Relaxed structures: NiAgCu2

Films of NiAgCu2 with (11-20) faces were cut to different thicknesses. Each has the bulk's composition, and bare surfaces. The in-plane lattice was held at the bulk's, and all atoms relaxed.

NiAgCu2 (R-3m), relaxed in PBEsol:
{"group": "R-3m", "cell": {"a": 2.629, "c": 25.13}, "sites": [["Ag", "3a", 0, 0, 0], ["Cu", "6c", 0, 0, 0.2438], ["Ni", "3b", 0, 0, 0.5]]}

NiAgCu2 (R-3m), relaxed in r2SCAN:
{"group": "R-3m", "cell": {"a": 2.643, "c": 25.287}, "sites": [["Ag", "3a", 0, 0, 0], ["Cu", "6c", 0, 0, 0.2434], ["Ni", "3b", 0, 0, 0.5]]}

The (11-20) surface of NiAgCu2 (R-3m), 3.9 Å film, spin-polarized, relaxed in PBEsol:
12
Lattice="8.5131 -0.0087 0 -0.8072 4.4812 0 0 0 15.6236" pbc="T T F"
Ag -0.404 2.241 6.34
Cu 2.07 1.08 6.624
Cu 5.636 3.393 6.624
Ni 4.257 -0.004 6.717
Ag 0 0 7.812
Cu 6.097 1.199 7.812
Ni 3.853 2.236 7.812
Cu 1.609 3.273 7.812
Ni 4.257 -0.004 8.907
Cu 2.07 1.08 9
Cu 5.636 3.393 9
Ag -0.404 2.241 9.284

The (11-20) surface of NiAgCu2 (R-3m), 3.9 Å film, spin-polarized, relaxed in r2SCAN:
12
Lattice="8.5658 -0.0074 0 -0.8116 4.5052 0 0 0 15.6236" pbc="T T F"
Ag -0.406 2.253 6.317
Cu 2.091 1.086 6.624
Cu 5.663 3.412 6.624
Ni 4.283 -0.004 6.718
Ag 0 0 7.812
Cu 6.129 1.209 7.812
Ni 3.877 2.249 7.812
Cu 1.625 3.289 7.812
Ni 4.283 -0.004 8.905
Cu 2.091 1.086 9
Cu 5.663 3.412 9
Ag -0.406 2.253 9.307

The (11-20) surface of NiAgCu2 (R-3m), 5.2 Å film, spin-polarized, relaxed in PBEsol:
16
Lattice="8.5131 -0.0087 0 -0.8072 4.4812 0 0 0 16.9354" pbc="T T F"
Ag -0.404 2.241 6.3
Cu 2.088 1.095 6.698
Cu 5.618 3.377 6.698
Ni 4.257 -0.004 6.795
Ag 0 0 7.707
Cu 6.094 1.183 7.754
Ni 3.853 2.236 7.836
Cu 1.611 3.289 7.754
Ni 4.257 -0.004 9.099
Cu 2.015 1.049 9.181
Ag -0.404 2.241 9.229
Cu 5.691 3.424 9.181
Ni 3.853 2.236 10.14
Cu 6.021 1.137 10.238
Cu 1.685 3.336 10.238
Ag 0 0 10.635

The (11-20) surface of NiAgCu2 (R-3m), 5.2 Å film, spin-polarized, relaxed in r2SCAN (doubtful):
16
Lattice="8.5658 -0.0074 0 -0.8116 4.5052 0 0 0 16.9354" pbc="T T F"
Ag -0.406 2.253 6.263
Cu 2.11 1.1 6.706
Cu 5.645 3.398 6.706
Ni 4.283 -0.004 6.782
Ag 0 0 7.692
Cu 6.13 1.195 7.738
Cu 1.624 3.303 7.738
Ni 3.877 2.249 7.854
Ni 4.283 -0.004 9.081
Cu 2.03 1.05 9.197
Ag -0.406 2.253 9.244
Cu 5.725 3.448 9.197
Cu 6.05 1.145 10.23
Ni 3.877 2.249 10.153
Cu 1.704 3.353 10.23
Ag 0 0 10.672

The (11-20) surface of NiAgCu2 (R-3m), 6.6 Å film, relaxed in PBEsol:
20
Lattice="8.5131 -0.0087 0 -0.8072 4.4812 0 0 0 18.2472" pbc="T T F"
Ag -0.404 2.241 6.242
Cu 2.105 1.128 6.683
Cu 5.601 3.345 6.683
Ni 4.257 -0.004 6.838
Ag 0 0 7.647
Cu 6.087 1.168 7.812
Cu 1.619 3.304 7.812
Ni 3.853 2.236 7.901
Ni 4.257 -0.004 9.124
Cu 2.034 1.058 9.124
Ag -0.404 2.241 9.124
Cu 5.672 3.414 9.124
Ni 3.853 2.236 10.346
Cu 6.087 1.168 10.435
Cu 1.619 3.304 10.435
Ag 0 0 10.6
Ni 4.257 -0.004 11.41
Cu 2.105 1.128 11.564
Cu 5.601 3.345 11.564
Ag -0.404 2.241 12.005

The (11-20) surface of NiAgCu2 (R-3m), 6.6 Å film, relaxed in r2SCAN:
20
Lattice="8.5658 -0.0074 0 -0.8116 4.5052 0 0 0 18.2472" pbc="T T F"
Ag -0.406 2.253 6.202
Cu 2.129 1.13 6.682
Cu 5.625 3.368 6.682
Ni 4.283 -0.004 6.847
Ag 0 0 7.624
Cu 6.118 1.183 7.807
Cu 1.636 3.315 7.807
Ni 3.877 2.249 7.9
Ni 4.283 -0.004 9.124
Cu 2.055 1.058 9.124
Ag -0.406 2.253 9.124
Cu 5.7 3.44 9.124
Ni 3.877 2.249 10.348
Cu 6.118 1.183 10.44
Cu 1.636 3.315 10.44
Ag 0 0 10.623
Ni 4.283 -0.004 11.4
Cu 2.129 1.13 11.565
Cu 5.625 3.368 11.565
Ag -0.406 2.253 12.045

The (11-20) surface of NiAgCu2 (R-3m), 7.9 Å film, spin-polarized, relaxed in PBEsol:
24
Lattice="8.5131 -0.0087 0 -0.8072 4.4812 0 0 0 19.559" pbc="T T F"
Ag -0.404 2.241 6.225
Cu 2.119 1.149 6.728
Cu 5.587 3.324 6.728
Ni 4.257 -0.004 6.866
Ag 0 0 7.61
Cu 6.087 1.154 7.818
Cu 1.619 3.319 7.818
Ni 3.853 2.236 7.973
Ag -0.404 2.241 9.07
Ni 4.257 -0.004 9.159
Cu 2.044 1.068 9.181
Cu 5.662 3.404 9.181
Cu 6.066 1.163 10.378
Ni 3.853 2.236 10.4
Cu 1.64 3.309 10.378
Ag 0 0 10.489
Ni 4.257 -0.004 11.586
Cu 2.023 1.078 11.741
Cu 5.683 3.395 11.741
Ag -0.404 2.241 11.949
Ni 3.853 2.236 12.693
Cu 5.991 1.083 12.831
Cu 1.715 3.389 12.831
Ag 0 0 13.334

The (11-20) surface of NiAgCu2 (R-3m), 7.9 Å film, spin-polarized, relaxed in r2SCAN (doubtful):
24
Lattice="8.5658 -0.0074 0 -0.8116 4.5052 0 0 0 19.559" pbc="T T F"
Ag -0.406 2.253 6.174
Cu 2.139 1.152 6.721
Cu 5.615 3.346 6.721
Ni 4.283 -0.004 6.868
Ag 0 0 7.578
Cu 6.119 1.165 7.808
Cu 1.635 3.332 7.808
Ni 3.877 2.249 7.956
Ag -0.406 2.253 9.061
Ni 4.283 -0.004 9.158
Cu 2.065 1.075 9.179
Cu 5.69 3.423 9.179
Cu 6.095 1.17 10.38
Ni 3.877 2.249 10.401
Cu 1.659 3.328 10.38
Ag 0 0 10.498
Ni 4.283 -0.004 11.603
Cu 2.041 1.08 11.751
Cu 5.714 3.418 11.751
Ag -0.406 2.253 11.981
Ni 3.877 2.249 12.691
Cu 6.021 1.093 12.838
Cu 1.733 3.405 12.838
Ag 0 0 13.385
